Relaxed structures: Sc4InGa3N8

One point defect at a time was put into Sc4InGa3N8: N vacancy (site 3 of 8); N vacancy (site 7 of 8); N vacancy (site 8 of 8). The perfect cell has 48 atoms. Its lattice was held, and the atoms relaxed.

Sc4InGa3N8 (P3m1), relaxed in r2SCAN:
{"group": "P3m1", "cell": {"a": 3.395, "c": 21.465}, "sites": [["Ga", "1b", "1/3", "2/3", 0.3767], ["Ga", "1b", "1/3", "2/3", 0.8775], ["Ga", "1c", "2/3", "1/3", 0.9937], ["In", "1c", "2/3", "1/3", 0.2509], ["N", "1b", "1/3", "2/3", 0.0196], ["N", "1b", "1/3", "2/3", 0.2861], ["N", "1b", "1/3", "2/3", 0.5327], ["N", "1b", "1/3", "2/3", 0.7873], ["N", "1c", "2/3", "1/3", 0.1491], ["N", "1c", "2/3", "1/3", 0.4025], ["N", "1c", "2/3", "1/3", 0.6611], ["N", "1c", "2/3", "1/3", 0.9024], ["Sc", "1b", "1/3", "2/3", 0.1188], ["Sc", "1b", "1/3", "2/3", 0.6307], ["Sc", "1c", "2/3", "1/3", 0.5017], ["Sc", "1c", "2/3", "1/3", 0.7591]]}

Sc4InGa3N8 (P3m1), relaxed in PBEsol:
{"group": "P3m1", "cell": {"a": 3.386, "c": 21.345}, "sites": [["Ga", "1b", "1/3", "2/3", 0.3776], ["Ga", "1b", "1/3", "2/3", 0.877], ["Ga", "1c", "2/3", "1/3", 0.9939], ["In", "1c", "2/3", "1/3", 0.2508], ["N", "1b", "1/3", "2/3", 0.0197], ["N", "1b", "1/3", "2/3", 0.2864], ["N", "1b", "1/3", "2/3", 0.533], ["N", "1b", "1/3", "2/3", 0.7861], ["N", "1c", "2/3", "1/3", 0.1488], ["N", "1c", "2/3", "1/3", 0.4033], ["N", "1c", "2/3", "1/3", 0.6606], ["N", "1c", "2/3", "1/3", 0.9019], ["Sc", "1b", "1/3", "2/3", 0.1189], ["Sc", "1b", "1/3", "2/3", 0.6309], ["Sc", "1c", "2/3", "1/3", 0.5025], ["Sc", "1c", "2/3", "1/3", 0.7585]]}

Sc4InGa3N8 (P3m1), relaxed in r2SCAN+rVV10:
{"group": "P3m1", "cell": {"a": 3.389, "c": 21.402}, "sites": [["Ga", "1b", "1/3", "2/3", 0.1224], ["Ga", "1b", "1/3", "2/3", 0.6232], ["Ga", "1c", "2/3", "1/3", 0.0062], ["In", "1c", "2/3", "1/3", 0.7491], ["N", "1b", "1/3", "2/3", 0.2127], ["N", "1b", "1/3", "2/3", 0.4673], ["N", "1b", "1/3", "2/3", 0.7139], ["N", "1b", "1/3", "2/3", 0.9805], ["N", "1c", "2/3", "1/3", 0.0977], ["N", "1c", "2/3", "1/3", 0.3389], ["N", "1c", "2/3", "1/3", 0.5976], ["N", "1c", "2/3", "1/3", 0.8509], ["Sc", "1b", "1/3", "2/3", 0.3692], ["Sc", "1b", "1/3", "2/3", 0.8812], ["Sc", "1c", "2/3", "1/3", 0.2408], ["Sc", "1c", "2/3", "1/3", 0.4983]]}

A neutral N vacancy (site 3 of 8) in Sc4InGa3N8 (P3m1), 48-atom cell, spin-polarized, relaxed in r2SCAN:
{"group": "P31m", "cell": {"a": 5.881, "c": 21.465}, "sites": [["Ga", "1a", 0, 0, 0.1227], ["Ga", "1a", 0, 0, 0.6215], ["Ga", "2b", "1/3", "2/3", 0.1224], ["Ga", "2b", "1/3", "2/3", 0.6232], ["Ga", "3c", 0, 0.6668, 0.0063], ["In", "3c", 0, 0.6676, 0.7488], ["N", "1a", 0, 0, 0.2136], ["N", "1a", 0, 0, 0.7119], ["N", "1a", 0, 0, 0.9806], ["N", "2b", "1/3", "2/3", 0.2129], ["N", "2b", "1/3", "2/3", 0.469], ["N", "2b", "1/3", "2/3", 0.7134], ["N", "2b", "1/3", "2/3", 0.9805], ["N", "3c", 0, 0.6639, 0.5965], ["N", "3c", 0, 0.6669, 0.098], ["N", "3c", 0, 0.667, 0.8505], ["N", "3c", 0, 0.6671, 0.3395], ["Sc", "1a", 0, 0, 0.3672], ["Sc", "1a", 0, 0, 0.8814], ["Sc", "2b", "1/3", "2/3", 0.3701], ["Sc", "2b", "1/3", "2/3", 0.8811], ["Sc", "3c", 0, 0.6633, 0.4991], ["Sc", "3c", 0, 0.6658, 0.2409]]}

A neutral N vacancy (site 3 of 8) in Sc4InGa3N8 (P3m1), 48-atom cell, spin-polarized, relaxed in PBEsol:
{"group": "P31m", "cell": {"a": 5.865, "c": 21.345}, "sites": [["Ga", "1a", 0, 0, 0.1233], ["Ga", "1a", 0, 0, 0.6204], ["Ga", "2b", "1/3", "2/3", 0.123], ["Ga", "2b", "1/3", "2/3", 0.6222], ["Ga", "3c", 0, 0.6667, 0.0062], ["In", "3c", 0, 0.6677, 0.7488], ["N", "1a", 0, 0, 0.215], ["N", "1a", 0, 0, 0.7115], ["N", "1a", 0, 0, 0.9806], ["N", "2b", "1/3", "2/3", 0.2142], ["N", "2b", "1/3", "2/3", 0.4685], ["N", "2b", "1/3", "2/3", 0.7132], ["N", "2b", "1/3", "2/3", 0.9805], ["N", "3c", 0, 0.6638, 0.5956], ["N", "3c", 0, 0.6669, 0.0986], ["N", "3c", 0, 0.6671, 0.8508], ["N", "3c", 0, 0.6673, 0.34], ["Sc", "1a", 0, 0, 0.3668], ["Sc", "1a", 0, 0, 0.8814], ["Sc", "2b", "1/3", "2/3", 0.3698], ["Sc", "2b", "1/3", "2/3", 0.8811], ["Sc", "3c", 0, 0.6629, 0.4983], ["Sc", "3c", 0, 0.6658, 0.2415]]}

A neutral N vacancy (site 3 of 8) in Sc4InGa3N8 (P3m1), 48-atom cell, spin-polarized, relaxed in r2SCAN+rVV10:
{"group": "P31m", "cell": {"a": 5.87, "c": 21.402}, "sites": [["Ga", "1a", 0, 0, 0.3786], ["Ga", "1a", 0, 0, 0.8773], ["Ga", "2b", "1/3", "2/3", 0.3771], ["Ga", "2b", "1/3", "2/3", 0.8776], ["Ga", "3c", 0, 0.3332, 0.9937], ["In", "3c", 0, 0.3324, 0.2513], ["N", "1a", 0, 0, 0.0193], ["N", "1a", 0, 0, 0.2881], ["N", "1a", 0, 0, 0.7863], ["N", "2b", "1/3", "2/3", 0.0194], ["N", "2b", "1/3", "2/3", 0.2867], ["N", "2b", "1/3", "2/3", 0.5308], ["N", "2b", "1/3", "2/3", 0.787], ["N", "3c", 0, 0.3329, 0.6604], ["N", "3c", 0, 0.333, 0.1495], ["N", "3c", 0, 0.3331, 0.902], ["N", "3c", 0, 0.3358, 0.4035], ["Sc", "1a", 0, 0, 0.1186], ["Sc", "1a", 0, 0, 0.6324], ["Sc", "2b", "1/3", "2/3", 0.1189], ["Sc", "2b", "1/3", "2/3", 0.6299], ["Sc", "3c", 0, 0.3341, 0.759], ["Sc", "3c", 0, 0.3357, 0.5011]]}

A neutral N vacancy (site 7 of 8) in Sc4InGa3N8 (P3m1), 48-atom cell, spin-polarized, relaxed in r2SCAN:
{"group": "P31m", "cell": {"a": 5.881, "c": 21.465}, "sites": [["Ga", "1a", 0, 0, 0.122], ["Ga", "1a", 0, 0, 0.6235], ["Ga", "2b", "1/3", "2/3", 0.1212], ["Ga", "2b", "1/3", "2/3", 0.6242], ["Ga", "3c", 0, 0.6629, 0.0047], ["In", "3c", 0, 0.6685, 0.7501], ["N", "1a", 0, 0, 0.2122], ["N", "1a", 0, 0, 0.4672], ["N", "1a", 0, 0, 0.7137], ["N", "2b", "1/3", "2/3", 0.2115], ["N", "2b", "1/3", "2/3", 0.4672], ["N", "2b", "1/3", "2/3", 0.7149], ["N", "2b", "1/3", "2/3", 0.9802], ["N", "3c", 0, 0.6661, 0.5978], ["N", "3c", 0, 0.6665, 0.3384], ["N", "3c", 0, 0.6683, 0.0964], ["N", "3c", 0, 0.673, 0.852], ["Sc", "1a", 0, 0, 0.3691], ["Sc", "1a", 0, 0, 0.8869], ["Sc", "2b", "1/3", "2/3", 0.3693], ["Sc", "2b", "1/3", "2/3", 0.8816], ["Sc", "3c", 0, 0.6663, 0.2403], ["Sc", "3c", 0, 0.6666, 0.4986]]}

A neutral N vacancy (site 7 of 8) in Sc4InGa3N8 (P3m1), 48-atom cell, spin-polarized, relaxed in PBEsol:
{"group": "P31m", "cell": {"a": 5.865, "c": 21.345}, "sites": [["Ga", "1a", 0, 0, 0.1227], ["Ga", "1a", 0, 0, 0.6227], ["Ga", "2b", "1/3", "2/3", 0.1215], ["Ga", "2b", "1/3", "2/3", 0.6233], ["Ga", "3c", 0, 0.6645, 0.0044], ["In", "3c", 0, 0.6686, 0.7502], ["N", "1a", 0, 0, 0.2135], ["N", "1a", 0, 0, 0.4668], ["N", "1a", 0, 0, 0.7135], ["N", "2b", "1/3", "2/3", 0.2125], ["N", "2b", "1/3", "2/3", 0.4669], ["N", "2b", "1/3", "2/3", 0.7147], ["N", "2b", "1/3", "2/3", 0.98], ["N", "3c", 0, 0.6661, 0.597], ["N", "3c", 0, 0.6663, 0.3389], ["N", "3c", 0, 0.6687, 0.0968], ["N", "3c", 0, 0.6734, 0.8525], ["Sc", "1a", 0, 0, 0.3689], ["Sc", "1a", 0, 0, 0.887], ["Sc", "2b", "1/3", "2/3", 0.3691], ["Sc", "2b", "1/3", "2/3", 0.8815], ["Sc", "3c", 0, 0.6661, 0.2409], ["Sc", "3c", 0, 0.6666, 0.4978]]}

A neutral N vacancy (site 7 of 8) in Sc4InGa3N8 (P3m1), 48-atom cell, spin-polarized, relaxed in r2SCAN+rVV10:
{"group": "P31m", "cell": {"a": 5.87, "c": 21.402}, "sites": [["Ga", "1a", 0, 0, 0.3765], ["Ga", "1a", 0, 0, 0.878], ["Ga", "2b", "1/3", "2/3", 0.3759], ["Ga", "2b", "1/3", "2/3", 0.879], ["Ga", "3c", 0, 0.3364, 0.9954], ["In", "3c", 0, 0.3313, 0.2498], ["N", "1a", 0, 0, 0.2863], ["N", "1a", 0, 0, 0.5328], ["N", "1a", 0, 0, 0.7877], ["N", "2b", "1/3", "2/3", 0.0197], ["N", "2b", "1/3", "2/3", 0.285], ["N", "2b", "1/3", "2/3", 0.5327], ["N", "2b", "1/3", "2/3", 0.7886], ["N", "3c", 0, 0.3267, 0.1479], ["N", "3c", 0, 0.3315, 0.9036], ["N", "3c", 0, 0.3336, 0.6616], ["N", "3c", 0, 0.3339, 0.4021], ["Sc", "1a", 0, 0, 0.1127], ["Sc", "1a", 0, 0, 0.631], ["Sc", "2b", "1/3", "2/3", 0.1185], ["Sc", "2b", "1/3", "2/3", 0.6308], ["Sc", "3c", 0, 0.3334, 0.5014], ["Sc", "3c", 0, 0.3338, 0.7598]]}

A neutral N vacancy (site 8 of 8) in Sc4InGa3N8 (P3m1), 48-atom cell, spin-polarized, relaxed in r2SCAN:
{"group": "P31m", "cell": {"a": 5.881, "c": 21.465}, "sites": [["Ga", "1a", 0, 0, 0.0013], ["Ga", "2b", "1/3", "2/3", 0.0055], ["Ga", "3c", 0, 0.3294, 0.6249], ["Ga", "3c", 0, 0.3314, 0.121], ["In", "1a", 0, 0, 0.7604], ["In", "2b", "1/3", "2/3", 0.7478], ["N", "1a", 0, 0, 0.0936], ["N", "1a", 0, 0, 0.3394], ["N", "1a", 0, 0, 0.5971], ["N", "2b", "1/3", "2/3", 0.0965], ["N", "2b", "1/3", "2/3", 0.3378], ["N", "2b", "1/3", "2/3", 0.5992], ["N", "2b", "1/3", "2/3", 0.8531], ["N", "3c", 0, 0.3261, 0.7155], ["N", "3c", 0, 0.3316, 0.2113], ["N", "3c", 0, 0.3348, 0.4676], ["N", "3c", 0, 0.3407, 0.9787], ["Sc", "1a", 0, 0, 0.2412], ["Sc", "1a", 0, 0, 0.4981], ["Sc", "2b", "1/3", "2/3", 0.2397], ["Sc", "2b", "1/3", "2/3", 0.4997], ["Sc", "3c", 0, 0.3293, 0.8814], ["Sc", "3c", 0, 0.3345, 0.3695]]}

A neutral N vacancy (site 8 of 8) in Sc4InGa3N8 (P3m1), 48-atom cell, spin-polarized, relaxed in PBEsol:
{"group": "P31m", "cell": {"a": 5.865, "c": 21.345}, "sites": [["Ga", "1a", 0, 0, 0.0009], ["Ga", "2b", "1/3", "2/3", 0.0051], ["Ga", "3c", 0, 0.3294, 0.6242], ["Ga", "3c", 0, 0.3314, 0.1214], ["In", "1a", 0, 0, 0.7608], ["In", "2b", "1/3", "2/3", 0.7481], ["N", "1a", 0, 0, 0.0938], ["N", "1a", 0, 0, 0.34], ["N", "1a", 0, 0, 0.5964], ["N", "2b", "1/3", "2/3", 0.0968], ["N", "2b", "1/3", "2/3", 0.3383], ["N", "2b", "1/3", "2/3", 0.5986], ["N", "2b", "1/3", "2/3", 0.8532], ["N", "3c", 0, 0.3256, 0.7156], ["N", "3c", 0, 0.3315, 0.2123], ["N", "3c", 0, 0.3349, 0.4674], ["N", "3c", 0, 0.3401, 0.9783], ["Sc", "1a", 0, 0, 0.2419], ["Sc", "1a", 0, 0, 0.4974], ["Sc", "2b", "1/3", "2/3", 0.2403], ["Sc", "2b", "1/3", "2/3", 0.4991], ["Sc", "3c", 0, 0.3305, 0.8811], ["Sc", "3c", 0, 0.3346, 0.3694]]}

A neutral N vacancy (site 8 of 8) in Sc4InGa3N8 (P3m1), 48-atom cell, spin-polarized, relaxed in r2SCAN+rVV10:
{"group": "P31m", "cell": {"a": 5.87, "c": 21.402}, "sites": [["Ga", "1a", 0, 0, 0.9989], ["Ga", "2b", "1/3", "2/3", 0.9947], ["Ga", "3c", 0, 0.6687, 0.8792], ["Ga", "3c", 0, 0.6708, 0.3751], ["In", "1a", 0, 0, 0.2392], ["In", "2b", "1/3", "2/3", 0.2521], ["N", "1a", 0, 0, 0.4028], ["N", "1a", 0, 0, 0.6605], ["N", "1a", 0, 0, 0.9065], ["N", "2b", "1/3", "2/3", 0.1469], ["N", "2b", "1/3", "2/3", 0.4006], ["N", "2b", "1/3", "2/3", 0.6622], ["N", "2b", "1/3", "2/3", 0.9035], ["N", "3c", 0, 0.6593, 0.0213], ["N", "3c", 0, 0.6651, 0.5324], ["N", "3c", 0, 0.6685, 0.7888], ["N", "3c", 0, 0.6744, 0.2844], ["Sc", "1a", 0, 0, 0.5019], ["Sc", "1a", 0, 0, 0.7588], ["Sc", "2b", "1/3", "2/3", 0.5002], ["Sc", "2b", "1/3", "2/3", 0.7605], ["Sc", "3c", 0, 0.6654, 0.6306], ["Sc", "3c", 0, 0.6715, 0.1188]]}
